Relaxed structures: SnPt2SSe5

One point defect at a time was put into SnPt2SSe5: Se vacancy (site 3 of 5); Pt vacancy (next to 3 S and 3 Se). The perfect cell has 36 atoms. Its lattice was held, and the atoms relaxed.

SnPt2SSe5 (P3m1), relaxed in r2SCAN+D3(BJ):
{"group": "P3m1", "cell": {"a": 3.723, "c": 16.756}, "sites": [["Pt", "1a", 0, 0, 0.6727], ["Pt", "1a", 0, 0, 0.9868], ["S", "1c", "2/3", "1/3", 0.6031], ["Se", "1b", "1/3", "2/3", 0.0648], ["Se", "1b", "1/3", "2/3", 0.4339], ["Se", "1b", "1/3", "2/3", 0.7486], ["Se", "1c", "2/3", "1/3", 0.2421], ["Se", "1c", "2/3", "1/3", 0.9096], ["Sn", "1a", 0, 0, 0.3384]]}

SnPt2SSe5 (P3m1), relaxed in rVV10:
{"group": "P3m1", "cell": {"a": 3.823, "c": 16.315}, "sites": [["Pt", "1b", "1/3", "2/3", 0.6722], ["Pt", "1b", "1/3", "2/3", 0.9879], ["S", "1c", "2/3", "1/3", 0.5999], ["Se", "1a", 0, 0, 0.069], ["Se", "1a", 0, 0, 0.4382], ["Se", "1a", 0, 0, 0.7511], ["Se", "1c", "2/3", "1/3", 0.2363], ["Se", "1c", "2/3", "1/3", 0.9075], ["Sn", "1b", "1/3", "2/3", 0.3379]]}

A neutral Se vacancy (site 3 of 5) in SnPt2SSe5 (P3m1), 36-atom cell, relaxed in r2SCAN+D3(BJ):
35
Lattice="7.4465 0 0 -3.7233 6.4489 0 0 0 16.7562" pbc="T T T"
Pt 1.858 3.221 0.21
Pt 5.583 3.223 0.213
Pt -0.004 6.447 0.21
Pt 3.719 6.446 0.212
Se -0.003 2.146 1.504
Se 3.719 2.147 1.508
Se -1.866 5.373 1.504
Se 1.853 5.369 1.506
Se 1.787 1.032 4.235
Se -0.09 4.247 4.248
Se 5.511 1.041 4.252
Se 3.658 4.252 4.252
Pt 1.784 3.179 5.508
Pt 5.504 3.178 5.544
Pt -0.078 6.405 5.508
Pt 3.648 6.405 5.514
S -0.062 2.096 6.699
S 3.618 2.089 6.679
S -1.939 5.346 6.699
S 1.789 5.332 6.672
Se 5.368 1.09 9.428
Se 3.628 4.104 9.428
Se 0.048 4.327 9.498
Sn 0.328 0.189 10.527
Sn -1.823 3.247 11.048
Sn 1.92 3.434 11.289
Sn 0.211 6.394 11.289
Se 0.08 2.196 12.631
Se -1.781 5.42 12.631
Se 2.26 5.604 12.644
Se 3.767 2.175 12.734
Se 1.855 1.071 15.661
Se 5.583 1.078 15.663
Se 0 4.299 15.655
Se 3.725 4.296 15.663

A neutral Se vacancy (site 3 of 5) in SnPt2SSe5 (P3m1), 36-atom cell, relaxed in rVV10:
35
Lattice="7.646 0 0 -3.823 6.6216 0 0 0 16.3149" pbc="T T T"
Pt 1.905 3.306 0.195
Pt 5.731 3.309 0.202
Pt -0.007 6.618 0.195
Pt 3.817 6.618 0.199
Se -0.005 2.202 1.508
Se 3.817 2.204 1.513
Se -1.918 5.516 1.508
Se 1.899 5.511 1.509
Se 1.834 1.059 4.075
Se 5.658 1.068 4.093
Se -0.095 4.359 4.089
Se 3.755 4.366 4.093
Pt 1.831 3.263 5.363
Pt 5.649 3.261 5.403
Pt -0.082 6.575 5.363
Pt 3.744 6.576 5.371
S 3.705 2.139 6.544
S 1.836 5.474 6.539
S -0.066 2.15 6.574
S -1.994 5.489 6.574
Se 5.516 1.132 9.099
Se 3.739 4.211 9.099
Se 0.054 4.445 9.178
Sn 0.338 0.195 10.167
Sn -1.858 3.342 10.77
Sn 1.98 3.527 11.018
Sn 0.222 6.572 11.018
Se 0.091 2.226 12.376
Se -1.849 5.587 12.376
Se 2.32 5.754 12.393
Se 3.878 2.239 12.502
Se 1.901 1.098 15.189
Se 5.732 1.111 15.191
Se -0.003 4.413 15.177
Se 3.828 4.409 15.191

A neutral Pt vacancy (next to 3 S and 3 Se) in SnPt2SSe5 (P3m1), 36-atom cell, relaxed in r2SCAN+D3(BJ):
{"group": "P3m1", "cell": {"a": 7.447, "c": 16.756}, "sites": [["Pt", "1b", "1/3", "2/3", 0.0294], ["Pt", "3d", 0.3346, 0.1673, 0.0306], ["Pt", "3d", 0.3359, 0.168, 0.3285], ["S", "1a", 0, 0, 0.3966], ["S", "3d", 0.5088, 0.0175, 0.3981], ["Se", "1a", 0, 0, 0.1133], ["Se", "1a", 0, 0, 0.7403], ["Se", "1c", "2/3", "1/3", 0.2524], ["Se", "1c", "2/3", "1/3", 0.5423], ["Se", "1c", "2/3", "1/3", 0.9499], ["Se", "3d", 0.0007, 0.5004, 0.1065], ["Se", "3d", 0.1651, 0.3302, 0.2512], ["Se", "3d", 0.1653, 0.3307, 0.9522], ["Se", "3d", 0.1683, 0.3367, 0.5489], ["Se", "3d", 0.5014, 0.0029, 0.7411], ["Sn", "1b", "1/3", "2/3", 0.6467], ["Sn", "3d", 0.3326, 0.1663, 0.6434]]}

A neutral Pt vacancy (next to 3 S and 3 Se) in SnPt2SSe5 (P3m1), 36-atom cell, relaxed in rVV10:
{"group": "P3m1", "cell": {"a": 7.646, "c": 16.315}, "sites": [["Pt", "1a", 0, 0, 0.0188], ["Pt", "3d", 0.0014, 0.5007, 0.0196], ["Pt", "3d", 0.0028, 0.5014, 0.3309], ["S", "1c", "2/3", "1/3", 0.4022], ["S", "3d", 0.178, 0.356, 0.405], ["Se", "1b", "1/3", "2/3", 0.2508], ["Se", "1b", "1/3", "2/3", 0.5421], ["Se", "1b", "1/3", "2/3", 0.936], ["Se", "1c", "2/3", "1/3", 0.1056], ["Se", "1c", "2/3", "1/3", 0.7531], ["Se", "3d", 0.1665, 0.3329, 0.0994], ["Se", "3d", 0.1685, 0.3369, 0.755], ["Se", "3d", 0.3281, 0.1641, 0.5518], ["Se", "3d", 0.3353, 0.1677, 0.9385], ["Se", "3d", 0.3359, 0.168, 0.2513], ["Sn", "1a", 0, 0, 0.6561], ["Sn", "3d", 0.5005, 0.0011, 0.6511]]}
